Relaxed structures: Ru2Rh

Films of Ru2Rh with (001) faces were cut to different thicknesses. Each has the bulk's composition, and bare surfaces. Indices refer to the conventional cell of the ordered crystal (Cmcm). On the hexagonal axes of the simpler crystal in which Ru and Rh aren't told apart, (001) is of the type {0001}. The in-plane lattice was held at the bulk's, and all atoms relaxed.

Ru2Rh (Cmcm), relaxed in PBEsol (GPAW):
{"group": "Cmcm", "cell": {"a": 8.077, "b": 4.662, "c": 4.267}, "sites": [["Rh", "4c", 0, 0.3316, 0.75], ["Ru", "8g", 0.1676, 0.1658, 0.25]]}

The (001) surface of Ru2Rh (Cmcm), 4.3 Å film, relaxed in PBEsol (GPAW):
6
Lattice="4.6629 0.0004 0 -2.3305 4.0372 0 0 0 15.1318" pbc="T T F"
Rh -1.568 2.716 6.492
Ru 0.801 1.35 6.587
Ru 0.762 4.019 6.587
Ru 1.57 0.019 8.544
Ru 1.531 2.687 8.544
Rh -0.763 1.321 8.64

The (001) surface of Ru2Rh (Cmcm), 6.4 Å film, relaxed in PBEsol (GPAW):
9
Lattice="4.6629 0.0004 0 -2.3305 4.0372 0 0 0 17.2636" pbc="T T F"
Rh -1.562 2.706 6.506
Ru 0.799 1.35 6.584
Ru 0.763 4.021 6.584
Rh -0.783 1.356 8.632
Ru 1.578 2.695 8.632
Ru -0.79 4.019 8.632
Ru 0.799 1.35 10.68
Ru 0.763 4.021 10.68
Rh -1.562 2.706 10.758

The (001) surface of Ru2Rh (Cmcm), 8.5 Å film, relaxed in PBEsol (GPAW):
12
Lattice="4.6629 0.0004 0 -2.3305 4.0372 0 0 0 19.3954" pbc="T T F"
Rh -1.559 2.7 6.51
Ru 0.797 1.35 6.576
Ru 0.765 4.023 6.576
Ru 1.555 0.005 8.618
Rh -0.774 1.341 8.639
Ru 1.55 2.694 8.618
Ru 0.782 1.344 10.777
Rh -1.556 2.696 10.756
Ru 0.778 4.033 10.777
Ru 1.568 0.015 12.82
Ru 1.536 2.687 12.82
Rh -0.772 1.337 12.885

The (001) surface of Ru2Rh (Cmcm), 10.7 Å film, relaxed in PBEsol (GPAW):
15
Lattice="4.6629 0.0004 0 -2.3305 4.0372 0 0 0 21.5272" pbc="T T F"
Rh -1.562 2.706 6.501
Ru 0.799 1.351 6.561
Ru 0.762 4.021 6.561
Ru 1.553 0.001 8.616
Rh -0.776 1.343 8.64
Ru 1.555 2.693 8.616
Ru 0.794 1.344 10.764
Rh -1.559 2.702 10.764
Ru 0.771 4.022 10.764
Ru 1.553 0.001 12.911
Rh -0.776 1.343 12.887
Ru 1.555 2.693 12.911
Ru 0.799 1.351 14.966
Rh -1.562 2.706 15.026
Ru 0.762 4.021 14.966
